LaYCF (R-3m)

LaYCF was derived from La2CF (R-3m; itself made from La2CCl by substitution) by making a 2 + 2 superlattice of La and Y (0001) planes.

Quantum ESPRESSO relaxed the cell in PBEsol, with GBRV 1.5 ultrasoft PBEsol pseudopotentials, cutoffs of 45 Ry for the orbitals and 360 Ry for the density, and Gaussian smearing of 0.1 eV. A copy was also relaxed with the machine-learned potential PET-MAD-S 1.6.

Computing times, on virtual CPUs of a shared server
Method | k-points | One run
PBEsol (Quantum ESPRESSO) | 8×8×8 | 2.6 min on 8 CPUs
PET-MAD-S 1.6 | n/a | under 1 s on 1 CPU
One run is the wall time to compute the 8-atom cell from scratch, at fixed geometry with those k-points, plus any analysis of its bands, orbitals and charges, which differs between methods.

The density of states is a broadened average over interpolated bands, and can be 20% or more from the value at the Fermi level itself. The formation energy's elemental references include diamond-cubic C.

data_LaYCF
_symmetry_space_group_name_H-M 'R-3m'
_symmetry_Int_Tables_number 166
_cell_length_a 3.597
_cell_length_b 3.597
_cell_length_c 37.067
_cell_angle_alpha 90
_cell_angle_beta 90
_cell_angle_gamma 120
loop_
_atom_site_label
_atom_site_fract_x
_atom_site_fract_y
_atom_site_fract_z
C1 0 0 0
C2 0 0 0.5
F1 0 0 0.2598
Y1 0 0 0.3684
La1 0 0 0.1275

Formation energy (eV/atom): PBEsol gives −1.554, PET-MAD-S 1.6 gives −1.753
Volume per atom (Å³): PBEsol gives 17.31, PET-MAD-S 1.6 gives 18.07
Bulk modulus (GPa): PET-MAD-S 1.6 gives 73
Density of states within 0.4 eV of E_F (states/eV per atom): PBEsol gives 0.33

It has no band gap in PBEsol, and the states at the Fermi level are mainly Y d and La d.

At 0 K, PET-MAD-S 1.6 finds no imaginary vibration in a supercell of 32 atoms.